Relaxed structures: Sc5Al3N8

In Sc5Al3N8, every Al atom was replaced by Ga or Y. Each began in the structure of Sc5Al3N8, and the atoms and the lattice relaxed within its symmetry.

Sc5Al3N8 (P4mm), relaxed in PBEsol (our DFT code):
{"group": "P4mm", "cell": {"a": 4.369, "c": 8.567}, "sites": [["Al", "1b", 0.5, 0.5, 0.2561], ["Al", "2c", 0, 0.5, 0.4959], ["N", "1a", 0, 0, 0.0013], ["N", "1a", 0, 0, 0.5], ["N", "1b", 0.5, 0.5, 0.0124], ["N", "1b", 0.5, 0.5, 0.4865], ["N", "2c", 0, 0.5, 0.2628], ["N", "2c", 0, 0.5, 0.7374], ["Sc", "1a", 0, 0, 0.2594], ["Sc", "1a", 0, 0, 0.7436], ["Sc", "1b", 0.5, 0.5, 0.7371], ["Sc", "2c", 0, 0.5, 0.0057]]}

Sc5Al3N8 (P4mm), relaxed in SG4 (VASP):
{"group": "P4mm", "cell": {"a": 4.371, "c": 8.568}, "sites": [["Al", "1b", 0.5, 0.5, 0.2563], ["Al", "2c", 0, 0.5, 0.4958], ["N", "1a", 0, 0, 0.0012], ["N", "1a", 0, 0, 0.5001], ["N", "1b", 0.5, 0.5, 0.0129], ["N", "1b", 0.5, 0.5, 0.4862], ["N", "2c", 0, 0.5, 0.2631], ["N", "2c", 0, 0.5, 0.7371], ["Sc", "1a", 0, 0, 0.2595], ["Sc", "1a", 0, 0, 0.7435], ["Sc", "1b", 0.5, 0.5, 0.7368], ["Sc", "2c", 0, 0.5, 0.0058]]}

Sc5Al3N8 (P4mm), relaxed in r2SCAN+D3(BJ)-ATM (our DFT code):
{"group": "P4mm", "cell": {"a": 4.381, "c": 8.573}, "sites": [["Al", "1b", 0.5, 0.5, 0.2574], ["Al", "2c", 0, 0.5, 0.4954], ["N", "1a", 0, 0, 0.0011], ["N", "1a", 0, 0, 0.4998], ["N", "1b", 0.5, 0.5, 0.0144], ["N", "1b", 0.5, 0.5, 0.486], ["N", "2c", 0, 0.5, 0.2639], ["N", "2c", 0, 0.5, 0.7359], ["Sc", "1a", 0, 0, 0.2599], ["Sc", "1a", 0, 0, 0.7426], ["Sc", "1b", 0.5, 0.5, 0.7359], ["Sc", "2c", 0, 0.5, 0.0063]]}

Sc5Ga3N8 (P4mm), relaxed in PBEsol (our DFT code):
{"group": "P4mm", "cell": {"a": 4.424, "c": 8.651}, "sites": [["Ga", "1b", 0.5, 0.5, 0.2513], ["Ga", "2c", 0, 0.5, 0.497], ["N", "1a", 0, 0, 0.0033], ["N", "1a", 0, 0, 0.5018], ["N", "1b", 0.5, 0.5, 0.0026], ["N", "1b", 0.5, 0.5, 0.4867], ["N", "2c", 0, 0.5, 0.2584], ["N", "2c", 0, 0.5, 0.7446], ["Sc", "1a", 0, 0, 0.2599], ["Sc", "1a", 0, 0, 0.7451], ["Sc", "1b", 0.5, 0.5, 0.7397], ["Sc", "2c", 0, 0.5, 0.0048]]}

Sc5Ga3N8 (P4mm), relaxed in r2SCAN (our DFT code):
{"group": "P4mm", "cell": {"a": 4.448, "c": 8.677}, "sites": [["Ga", "1b", 0.5, 0.5, 0.2526], ["Ga", "2c", 0, 0.5, 0.4965], ["N", "1a", 0, 0, 0.0029], ["N", "1a", 0, 0, 0.5014], ["N", "1b", 0.5, 0.5, 0.0047], ["N", "1b", 0.5, 0.5, 0.4866], ["N", "2c", 0, 0.5, 0.2596], ["N", "2c", 0, 0.5, 0.743], ["Sc", "1a", 0, 0, 0.2604], ["Sc", "1a", 0, 0, 0.7441], ["Sc", "1b", 0.5, 0.5, 0.7384], ["Sc", "2c", 0, 0.5, 0.0053]]}

Sc5Ga3N8 (P4mm), relaxed in SG4 (VASP):
{"group": "P4mm", "cell": {"a": 4.426, "c": 8.656}, "sites": [["Ga", "1b", 0.5, 0.5, 0.2515], ["Ga", "2c", 0, 0.5, 0.4968], ["N", "1a", 0, 0, 0.0033], ["N", "1a", 0, 0, 0.5018], ["N", "1b", 0.5, 0.5, 0.0029], ["N", "1b", 0.5, 0.5, 0.4865], ["N", "2c", 0, 0.5, 0.2586], ["N", "2c", 0, 0.5, 0.7444], ["Sc", "1a", 0, 0, 0.2599], ["Sc", "1a", 0, 0, 0.7451], ["Sc", "1b", 0.5, 0.5, 0.7395], ["Sc", "2c", 0, 0.5, 0.0049]]}

Sc5Ga3N8 (P4mm), relaxed in r2SCAN+D3(BJ)-ATM (our DFT code):
{"group": "P4mm", "cell": {"a": 4.436, "c": 8.659}, "sites": [["Ga", "1b", 0.5, 0.5, 0.2525], ["Ga", "2c", 0, 0.5, 0.4966], ["N", "1a", 0, 0, 0.0029], ["N", "1a", 0, 0, 0.5015], ["N", "1b", 0.5, 0.5, 0.0046], ["N", "1b", 0.5, 0.5, 0.4866], ["N", "2c", 0, 0.5, 0.2595], ["N", "2c", 0, 0.5, 0.7431], ["Sc", "1a", 0, 0, 0.2603], ["Sc", "1a", 0, 0, 0.7442], ["Sc", "1b", 0.5, 0.5, 0.7385], ["Sc", "2c", 0, 0.5, 0.0052]]}

Sc5Y3N8 (P4mm), relaxed in PBEsol (our DFT code):
{"group": "P4mm", "cell": {"a": 4.641, "c": 9.238}, "sites": [["N", "1a", 0, 0, 0.0005], ["N", "1a", 0, 0, 0.5131], ["N", "1b", 0.5, 0.5, 0.5085], ["N", "1b", 0.5, 0.5, 0.9902], ["N", "2c", 0, 0.5, 0.2391], ["N", "2c", 0, 0.5, 0.761], ["Sc", "1a", 0, 0, 0.234], ["Sc", "1a", 0, 0, 0.7567], ["Sc", "1b", 0.5, 0.5, 0.7582], ["Sc", "2c", 0, 0.5, 0.9942], ["Y", "1b", 0.5, 0.5, 0.242], ["Y", "2c", 0, 0.5, 0.5042]]}

Sc5Y3N8 (P4mm), relaxed in r2SCAN (our DFT code):
{"group": "P4mm", "cell": {"a": 4.677, "c": 9.3}, "sites": [["N", "1a", 0, 0, 0.5104], ["N", "1a", 0, 0, 0.9999], ["N", "1b", 0.5, 0.5, 0.5103], ["N", "1b", 0.5, 0.5, 0.9905], ["N", "2c", 0, 0.5, 0.2388], ["N", "2c", 0, 0.5, 0.7613], ["Sc", "1a", 0, 0, 0.2345], ["Sc", "1a", 0, 0, 0.7575], ["Sc", "1b", 0.5, 0.5, 0.7583], ["Sc", "2c", 0, 0.5, 0.9942], ["Y", "1b", 0.5, 0.5, 0.2415], ["Y", "2c", 0, 0.5, 0.5043]]}

Sc5Y3N8 (P4mm), relaxed in SG4 (VASP):
{"group": "P4mm", "cell": {"a": 4.64, "c": 9.233}, "sites": [["N", "1a", 0, 0, 0.4919], ["N", "1a", 0, 0, 0.9964], ["N", "1b", 0.5, 0.5, 0.5125], ["N", "1b", 0.5, 0.5, 0.9926], ["N", "2c", 0, 0.5, 0.2385], ["N", "2c", 0, 0.5, 0.76], ["Sc", "1a", 0, 0, 0.2423], ["Sc", "1a", 0, 0, 0.7633], ["Sc", "1b", 0.5, 0.5, 0.7582], ["Sc", "2c", 0, 0.5, 0.9971], ["Y", "1b", 0.5, 0.5, 0.2425], ["Y", "2c", 0, 0.5, 0.5047]]}

Sc5Y3N8 (P4mm), relaxed in r2SCAN+D3(BJ)-ATM (our DFT code):
{"group": "P4mm", "cell": {"a": 4.664, "c": 9.276}, "sites": [["N", "1a", 0, 0, 0.492], ["N", "1a", 0, 0, 0.9965], ["N", "1b", 0.5, 0.5, 0.5124], ["N", "1b", 0.5, 0.5, 0.9918], ["N", "2c", 0, 0.5, 0.2375], ["N", "2c", 0, 0.5, 0.7606], ["Sc", "1a", 0, 0, 0.2416], ["Sc", "1a", 0, 0, 0.7641], ["Sc", "1b", 0.5, 0.5, 0.7589], ["Sc", "2c", 0, 0.5, 0.997], ["Y", "1b", 0.5, 0.5, 0.2425], ["Y", "2c", 0, 0.5, 0.505]]}

Sc5Ga3N8 (P4mm), held on the lattice of Sc5Al3N8, relaxed in HSE06 (our DFT code):
{"group": "P4mm", "cell": {"a": 4.381, "c": 8.579}, "sites": [["Ga", "1b", 0.5, 0.5, 0.2523], ["Ga", "2c", 0, 0.5, 0.4969], ["N", "1a", 0, 0, 0.0028], ["N", "1a", 0, 0, 0.5015], ["N", "1b", 0.5, 0.5, 0.0042], ["N", "1b", 0.5, 0.5, 0.4873], ["N", "2c", 0, 0.5, 0.259], ["N", "2c", 0, 0.5, 0.7435], ["Sc", "1a", 0, 0, 0.2599], ["Sc", "1a", 0, 0, 0.7445], ["Sc", "1b", 0.5, 0.5, 0.739], ["Sc", "2c", 0, 0.5, 0.0049]]}

Sc5Ga3N8 (P4mm), held on the lattice of Sc5Al3N8, relaxed in PBEsol (our DFT code):
{"group": "P4mm", "cell": {"a": 4.369, "c": 8.567}, "sites": [["Ga", "1b", 0.5, 0.5, 0.2505], ["Ga", "2c", 0, 0.5, 0.4974], ["N", "1a", 0, 0, 0.0032], ["N", "1a", 0, 0, 0.502], ["N", "1b", 0.5, 0.5, 0.0021], ["N", "1b", 0.5, 0.5, 0.4868], ["N", "2c", 0, 0.5, 0.2581], ["N", "2c", 0, 0.5, 0.7449], ["Sc", "1a", 0, 0, 0.2596], ["Sc", "1a", 0, 0, 0.7457], ["Sc", "1b", 0.5, 0.5, 0.7401], ["Sc", "2c", 0, 0.5, 0.0046]]}

Sc5Ga3N8 (P4mm), held on the lattice of Sc5Al3N8, relaxed in r2SCAN (our DFT code):
{"group": "P4mm", "cell": {"a": 4.392, "c": 8.592}, "sites": [["Ga", "1b", 0.5, 0.5, 0.2519], ["Ga", "2c", 0, 0.5, 0.497], ["N", "1a", 0, 0, 0.0028], ["N", "1a", 0, 0, 0.5016], ["N", "1b", 0.5, 0.5, 0.0041], ["N", "1b", 0.5, 0.5, 0.4868], ["N", "2c", 0, 0.5, 0.2592], ["N", "2c", 0, 0.5, 0.7435], ["Sc", "1a", 0, 0, 0.26], ["Sc", "1a", 0, 0, 0.7448], ["Sc", "1b", 0.5, 0.5, 0.739], ["Sc", "2c", 0, 0.5, 0.0049]]}

Sc5Ga3N8 (P4mm), held on the lattice of Sc5Al3N8, relaxed in SG4 (VASP):
{"group": "P4mm", "cell": {"a": 4.371, "c": 8.569}, "sites": [["Ga", "1b", 0.5, 0.5, 0.2507], ["Ga", "2c", 0, 0.5, 0.4972], ["N", "1a", 0, 0, 0.0032], ["N", "1a", 0, 0, 0.502], ["N", "1b", 0.5, 0.5, 0.0025], ["N", "1b", 0.5, 0.5, 0.4866], ["N", "2c", 0, 0.5, 0.2583], ["N", "2c", 0, 0.5, 0.7447], ["Sc", "1a", 0, 0, 0.2596], ["Sc", "1a", 0, 0, 0.7457], ["Sc", "1b", 0.5, 0.5, 0.7399], ["Sc", "2c", 0, 0.5, 0.0046]]}

Sc5Ga3N8 (P4mm), held on the lattice of Sc5Al3N8, relaxed in r2SCAN+D3(BJ)-ATM (our DFT code):
{"group": "P4mm", "cell": {"a": 4.381, "c": 8.573}, "sites": [["Ga", "1b", 0.5, 0.5, 0.2517], ["Ga", "2c", 0, 0.5, 0.497], ["N", "1a", 0, 0, 0.0028], ["N", "1a", 0, 0, 0.5017], ["N", "1b", 0.5, 0.5, 0.004], ["N", "1b", 0.5, 0.5, 0.4868], ["N", "2c", 0, 0.5, 0.2591], ["N", "2c", 0, 0.5, 0.7436], ["Sc", "1a", 0, 0, 0.2599], ["Sc", "1a", 0, 0, 0.7449], ["Sc", "1b", 0.5, 0.5, 0.7391], ["Sc", "2c", 0, 0.5, 0.0049]]}
